Relaxed structures: Ga2TeSe

In a sheet of Ga2TeSe, every Ga atom was replaced by Al or In. Each began in the structure of Ga2TeSe, and the atoms and the in-plane lattice relaxed within its symmetry.

A sheet of In2TeSe, relaxed in PBE (GPAW):
4
Lattice="4.2192 0 0 -2.1096 3.6539 0 0 0 18.4692" pbc="T T F"
Se 0 2.436 6.497
In 0 0 7.695
In 0 0 10.51
Te 0 2.436 11.97

A sheet of Al2TeSe, held on the lattice of Ga2TeSe, relaxed in PBE (GPAW):
4
Lattice="3.9824 0 0 -1.9912 3.4488 0 0 0 17.903" pbc="T T F"
Se 0 2.299 6.466
Al 0 0 7.538
Al 0 0 10.116
Te 0 2.299 11.458
